Relaxed structures: AcZn2PN4

In AcZn2PN4, a fraction x of the N atoms was replaced by As. Every composition used one cell of 8 atoms with 4 of these sites, and the atoms and the lattice relaxed.

AcZn2PAsN3 (Cm), unstable to distortion according to a learned potential, relaxed in PBEsol:
{"group": "Cm", "cell": {"a": 7.13, "b": 7.158, "c": 5.751, "beta": 124.99}, "sites": [["Ac", "2a", 0.4301, 0.5, 0.9188], ["As", "2a", 0.2107, 0, 0.6276], ["N", "2a", 0.0703, 0.5, 0.3832], ["N", "4b", 0.1713, 0.3087, 0.0609], ["P", "2a", 0.0657, 0.5, 0.0933], ["Zn", "4b", 0.4403, 0.2265, 0.4276]]}

AcZn2PAs2N2 (Fmm2), unstable to distortion according to a learned potential, relaxed in PBEsol:
{"group": "Fmm2", "cell": {"a": 7.67, "b": 9.819, "c": 7.173}, "sites": [["Ac", "4a", 0, 0, 0.9967], ["As", "8c", 0, 0.1981, 0.6211], ["N", "8d", 0.1833, 0, 0.3361], ["P", "4a", 0, 0, 0.4488], ["Zn", "8b", 0.25, 0.25, 0.3201]]}

AcZn2PAs3N (Cm), unstable to distortion according to a learned potential, relaxed in PBEsol:
{"group": "Cm", "cell": {"a": 8.63, "b": 8.836, "c": 5.835, "beta": 132.09}, "sites": [["Ac", "2a", 0.436, 0.5, 0.9487], ["As", "2a", 0.1662, 0, 0.6569], ["As", "4b", 0.1447, 0.2901, 0.9963], ["N", "2a", 0.0843, 0.5, 0.4076], ["P", "2a", 0.0234, 0.5, 0.0727], ["Zn", "4b", 0.0004, 0.2894, 0.4607]]}

AcZn2PAs4 (I-42m), relaxed in PBEsol:
{"group": "I-42m", "cell": {"a": 6.744, "c": 7.975}, "sites": [["Ac", "2a", 0, 0, 0], ["As", "8i", 0.198, 0.198, 0.3371], ["P", "2b", 0, 0, 0.5], ["Zn", "4d", 0, 0.5, 0.25]]}
